Relaxed structures: TlPb

Films of TlPb with (11-20) faces were cut to different thicknesses. Each has the bulk's composition, and bare surfaces. Indices refer to the conventional cell of the ordered crystal (R-3m). On the cubic axes of the simpler crystal in which Tl and Pb aren't told apart, (11-20) is of the type {110}. The in-plane lattice was held at the bulk's, and all atoms relaxed.

TlPb (R-3m), relaxed in LDA (GPAW):
{"group": "R-3m", "cell": {"a": 3.414, "c": 16.573}, "sites": [["Pb", "3a", 0, 0, 0], ["Tl", "3b", 0, 0, 0.5]]}

The (11-20) surface of TlPb (R-3m), 5.1 Å film, relaxed in LDA (GPAW):
6
Lattice="5.8654 -0.0002 0 -1.987 5.5695 0 0 0 16.4277" pbc="T T F"
Tl 2.933 0 6.526
Pb -0.993 2.785 6.65
Pb 0 0 8.214
Tl 1.939 2.785 8.214
Pb -0.993 2.785 9.778
Tl 2.933 0 9.901

The (11-20) surface of TlPb (R-3m), 6.9 Å film, relaxed in LDA (GPAW):
8
Lattice="5.8654 -0.0002 0 -1.987 5.5695 0 0 0 18.1415" pbc="T T F"
Tl 2.933 0 6.703
Pb -0.993 2.785 6.795
Tl 1.939 2.785 8.098
Pb 0 0 8.205
Pb -0.993 2.785 9.937
Tl 2.933 0 10.043
Pb 0 0 11.347
Tl 1.939 2.785 11.439

The (11-20) surface of TlPb (R-3m), 8.6 Å film, relaxed in LDA (GPAW):
10
Lattice="5.8654 -0.0002 0 -1.987 5.5695 0 0 0 19.8553" pbc="T T F"
Tl 2.933 0 6.637
Pb -0.993 2.785 6.738
Tl 1.939 2.785 8.206
Pb 0 0 8.259
Tl 2.933 0 9.928
Pb -0.993 2.785 9.928
Pb 0 0 11.597
Tl 1.939 2.785 11.649
Pb -0.993 2.785 13.117
Tl 2.933 0 13.219

The (11-20) surface of TlPb (R-3m), 10.3 Å film, relaxed in LDA (GPAW):
12
Lattice="5.8654 -0.0002 0 -1.987 5.5695 0 0 0 21.5692" pbc="T T F"
Tl 2.933 0 6.636
Pb -0.993 2.785 6.749
Pb 0 0 8.165
Tl 1.939 2.785 8.157
Tl 2.933 0 9.957
Pb -0.993 2.785 9.987
Pb 0 0 11.582
Tl 1.939 2.785 11.612
Tl 2.933 0 13.412
Pb -0.993 2.785 13.404
Pb 0 0 14.821
Tl 1.939 2.785 14.933
